Monoclinic Y2GaVO7 from first principles

The starting structure is that of Y2Si2O7 (C2/m), with Si replaced by equal parts of Ga and V in one ordered arrangement.

The geometry is from PBEsol (VASP, 520 eV cutoff) under symmetry constraints. Values from the machine-learned potential SevenNet-l3i5 follow a separate relaxation.

Computing times, on virtual CPUs of a shared server
Method | k-points | One run
PBEsol (VASP) | 5×5×5 | 6.4 min on 1 CPU
SevenNet-l3i5 | n/a | under 1 s on 1 CPU
One run is the wall time to compute the 11-atom cell from scratch, at fixed geometry with those k-points, plus any analysis of its bands, orbitals and charges, which differs between methods.

The crystal is monoclinic (Cm). Its primitive cell in POSCAR format:
Y2GaVO7
1.0
-4.6213 3.4367 0.0007
4.6213 3.4367 0.0007
0 -1.0641 -4.9421
O V Ga Y
7 1 1 2
Direct
0.6067 0.9175 0.7831
0.0697 0.4016 0.202
0.4016 0.0697 0.202
0.9175 0.6067 0.7831
0.9929 0.9929 0.5155
0.6014 0.6014 0.2825
0.4147 0.4147 0.732
0.768 0.768 0.5943
0.2421 0.2421 0.4023
0.6836 0.3016 0.0016
0.3016 0.6836 0.0016

Y has 6 O at 2.20 to 2.37 Å; V has 4 O at 1.68 to 1.74 Å; Ga has 4 O at 1.83 to 1.92 Å.

Property | Method and value
Band gap (eV) | PBEsol gives 2.94
Formation energy (eV/atom) | PBEsol gives −2.942
Volume per atom (Å³) | PBEsol gives 14.27, SevenNet-l3i5 gives 14.95
Bulk modulus (GPa) | SevenNet-l3i5 gives 108

In PBEsol the gap is indirect; the valence edge is mainly O p; the conduction edge is mainly V d.

At 0 K, SevenNet-l3i5 finds no imaginary vibration in a supercell of 22 atoms.